Relaxed structures: SiGe

In SiGe, every Ge atom was replaced by C or Sn. Each began in the structure of SiGe, and the atoms and the lattice relaxed within its symmetry.

SiC (Cm), relaxed in PBEsol (VASP):
{"group": "Cm", "cell": {"a": 10.026, "b": 2.913, "c": 6.076, "beta": 97.01}, "sites": [["C", "2a", 0.1462, 0, 0.3798], ["C", "2a", 0.3014, 0, 0.4183], ["C", "2a", 0.3553, 0.5, 0.5369], ["C", "2a", 0.3732, 0, 0.1972], ["Si", "2a", 0.0399, 0, 0.6143], ["Si", "2a", 0.0619, 0.5, 0.2306], ["Si", "2a", 0.122, 0.5, 0.8845], ["Si", "2a", 0.3503, 0.5, 0.9884]]}

SiSn (Cm), relaxed in PBEsol (VASP):
{"group": "Cm", "cell": {"a": 13.984, "b": 4.216, "c": 7.354, "beta": 99.75}, "sites": [["Si", "2a", 0.0633, 0.5, 0.1609], ["Si", "2a", 0.0723, 0, 0.7142], ["Si", "2a", 0.1273, 0.5, 0.8753], ["Si", "2a", 0.2989, 0.5, 0.9355], ["Sn", "2a", 0.1132, 0, 0.3704], ["Sn", "2a", 0.3155, 0, 0.4372], ["Sn", "2a", 0.3749, 0, 0.1009], ["Sn", "2a", 0.3846, 0.5, 0.6557]]}
